Ga2Hf3C4P (R3m)

This crystal was modelled from Sc2Hf3C4N (R3m; itself made from HfC by substitution) by replacing N by P, then replacing Sc by Ga.

How was it computed?
The geometry is from PBEsol (VASP, 520 eV cutoff) under symmetry constraints. Values from the machine-learned potential PET-MAD-S 1.6 follow a separate relaxation.

Computing times, on virtual CPUs of a shared server
Method | k-points | One run
PBEsol (VASP) | 12×12×12 | 4.4 min on 12 CPUs
PET-MAD-S 1.6 | n/a | under 1 s on 1 CPU
One run is the wall time to compute the 10-atom cell from scratch, at fixed geometry with those k-points, plus any analysis of its bands, orbitals and charges, which differs between methods.

A machine-learned potential finds that this structure, once disturbed, distorts and gains at least 70 meV per atom. The density of states is a broadened average over interpolated bands, and can be 20% or more from the value at the Fermi level itself. The formation energy's elemental references include diamond-cubic C and orthorhombic P.

Where are the atoms?
The crystal is trigonal (R3m). Its primitive cell in extended XYZ format, in Å:
10
Lattice="1.6354 2.8326 0 -1.6354 2.8326 0 0 -1.8884 13.6973" pbc="T T T"
C 0 3.777 1.094
C 0 1.888 7.06
C 0 3.777 9.668
C 0 0 12.168
P 0 0 4.175
Ga 0 3.777 6.172
Ga 0 1.888 10.911
Hf 0 3.777 13.317
Hf 0 1.888 2.264
Hf 0 0 8.506

What does the calculation predict?
Property | PBEsol | PET-MAD-S 1.6
Formation energy (eV/atom) | −0.216 | −0.327
Volume per atom (Å³) | 12.69 | 12.80
Density of states at E_F (states/eV per atom) | 0.23 | n/a

It has no band gap in PBEsol, and the states at the Fermi level are mainly C p and Hf d.

What is known of its stability?
At 0 K, PET-MAD-S 1.6 finds it unstable, with imaginary vibration at the zone centre (down to 32i cm⁻¹).